Relaxed structures: InSe

Hydrostatic pressure was applied to InSe. The atoms and the lattice relaxed at each pressure.

InSe (R3m), relaxed in rev-vdW-DF2 (Quantum ESPRESSO):
{"group": "R3m", "cell": {"a": 4.057, "c": 25.166}, "sites": [["In", "3a", 0, 0, 0.1099], ["In", "3a", 0, 0, 0.9985], ["Se", "3a", 0, 0, 0.2809], ["Se", "3a", 0, 0, 0.4943]]}

InSe (R3m), at 2 GPa, relaxed in r2SCAN+D3(BJ) (VASP):
{"group": "R3m", "cell": {"a": 3.969, "c": 24.46}, "sites": [["In", "3a", 0, 0, 0.0021], ["In", "3a", 0, 0, 0.8895], ["Se", "3a", 0, 0, 0.5039], ["Se", "3a", 0, 0, 0.7209]]}

InSe (R3m), at 2 GPa, relaxed in rev-vdW-DF2 (Quantum ESPRESSO):
{"group": "R3m", "cell": {"a": 3.994, "c": 24.346}, "sites": [["In", "3a", 0, 0, 0.111], ["In", "3a", 0, 0, 0.9974], ["Se", "3a", 0, 0, 0.2775], ["Se", "3a", 0, 0, 0.4978]]}

InSe (R3m), at 4 GPa, relaxed in r2SCAN+D3(BJ) (VASP):
{"group": "R3m", "cell": {"a": 3.922, "c": 24.01}, "sites": [["In", "3a", 0, 0, 0.111], ["In", "3a", 0, 0, 0.9974], ["Se", "3a", 0, 0, 0.2772], ["Se", "3a", 0, 0, 0.4981]]}

InSe (R3m), at 4 GPa, relaxed in rev-vdW-DF2 (Quantum ESPRESSO):
{"group": "R3m", "cell": {"a": 3.94, "c": 23.929}, "sites": [["In", "3a", 0, 0, 0.1113], ["In", "3a", 0, 0, 0.997], ["Se", "3a", 0, 0, 0.2756], ["Se", "3a", 0, 0, 0.4997]]}

InSe (R3m), at 6 GPa, relaxed in r2SCAN+D3(BJ) (VASP):
{"group": "R3m", "cell": {"a": 3.878, "c": 23.719}, "sites": [["In", "3a", 0, 0, 0.1112], ["In", "3a", 0, 0, 0.9971], ["Se", "3a", 0, 0, 0.2758], ["Se", "3a", 0, 0, 0.4994]]}

InSe (R3m), at 6 GPa, relaxed in rev-vdW-DF2 (Quantum ESPRESSO):
{"group": "R3m", "cell": {"a": 3.89, "c": 23.661}, "sites": [["In", "3a", 0, 0, 0.1114], ["In", "3a", 0, 0, 0.9968], ["Se", "3a", 0, 0, 0.2743], ["Se", "3a", 0, 0, 0.5011]]}
